Relaxed structures: Fe2NiAl3

In Fe2NiAl3, one Al atom in 12 (next to 6 Al and 8 Fe) was replaced by Cd, In or Pb. All runs used one cell of 24 atoms, in which the atoms and the lattice relaxed.

Cd substituting for Al (next to 6 Al and 8 Fe) in Fe2NiAl3 (P4/mmm), 1 in 12, spin-polarized, relaxed in PBEsol:
{"group": "I4/mmm", "cell": {"a": 5.764, "c": 17.053}, "sites": [["Al", "2a", 0, 0, 0], ["Al", "4c", 0, 0.5, 0], ["Al", "4e", 0, 0, 0.1671], ["Al", "4e", 0, 0, 0.3351], ["Al", "8g", 0, 0.5, 0.165], ["Cd", "2b", 0, 0, 0.5], ["Fe", "16m", 0.2441, 0.2441, 0.0862], ["Ni", "8f", 0.25, 0.25, 0.25]]}

In substituting for Al (next to 6 Al and 8 Fe) in Fe2NiAl3 (P4/mmm), 1 in 12, spin-polarized, relaxed in PBEsol:
{"group": "I4/mmm", "cell": {"a": 5.767, "c": 17.057}, "sites": [["Al", "2a", 0, 0, 0], ["Al", "4c", 0, 0.5, 0], ["Al", "4e", 0, 0, 0.1664], ["Al", "4e", 0, 0, 0.3342], ["Al", "8g", 0, 0.5, 0.1648], ["Fe", "16m", 0.2448, 0.2448, 0.0865], ["In", "2b", 0, 0, 0.5], ["Ni", "8f", 0.25, 0.25, 0.25]]}

In substituting for Al (next to 6 Al and 8 Fe) in Fe2NiAl3 (P4/mmm), 1 in 12, spin-polarized, relaxed in HSE06 (doubtful):
{"group": "I4/mmm", "cell": {"a": 6.132, "c": 16.701}, "sites": [["Al", "2a", 0, 0, 0], ["Al", "4c", 0, 0.5, 0], ["Al", "4e", 0, 0, 0.17], ["Al", "4e", 0, 0, 0.3307], ["Al", "8g", 0, 0.5, 0.1683], ["Fe", "16m", 0.2429, 0.2429, 0.0847], ["In", "2b", 0, 0, 0.5], ["Ni", "8f", 0.25, 0.25, 0.25]]}

Pb substituting for Al (next to 6 Al and 8 Fe) in Fe2NiAl3 (P4/mmm), 1 in 12, spin-polarized, relaxed in PBEsol:
{"group": "I4/mmm", "cell": {"a": 5.783, "c": 17.098}, "sites": [["Al", "2a", 0, 0, 0], ["Al", "4c", 0, 0.5, 0], ["Al", "4e", 0, 0, 0.1658], ["Al", "4e", 0, 0, 0.3322], ["Al", "8g", 0, 0.5, 0.1648], ["Fe", "16m", 0.2452, 0.2452, 0.0872], ["Ni", "8f", 0.25, 0.25, 0.25], ["Pb", "2b", 0, 0, 0.5]]}

Pb substituting for Al (next to 6 Al and 8 Fe) in Fe2NiAl3 (P4/mmm), 1 in 12, spin-polarized, relaxed in r2SCAN (doubtful):
{"group": "I4/mmm", "cell": {"a": 5.795, "c": 17.102}, "sites": [["Al", "2a", 0, 0, 0], ["Al", "4c", 0, 0.5, 0], ["Al", "4e", 0, 0, 0.1665], ["Al", "4e", 0, 0, 0.3321], ["Al", "8g", 0, 0.5, 0.1647], ["Fe", "16m", 0.2454, 0.2454, 0.0871], ["Ni", "8f", 0.25, 0.25, 0.25], ["Pb", "2b", 0, 0, 0.5]]}

Pb substituting for Al (next to 6 Al and 8 Fe) in Fe2NiAl3 (P4/mmm), 1 in 12, spin-polarized, relaxed in HSE06 (doubtful):
{"group": "I4/mmm", "cell": {"a": 5.822, "c": 17.121}, "sites": [["Al", "2a", 0, 0, 0], ["Al", "4c", 0, 0.5, 0], ["Al", "4e", 0, 0, 0.1654], ["Al", "4e", 0, 0, 0.3299], ["Al", "8g", 0, 0.5, 0.1642], ["Fe", "16m", 0.2453, 0.2453, 0.0873], ["Ni", "8f", 0.25, 0.25, 0.25], ["Pb", "2b", 0, 0, 0.5]]}
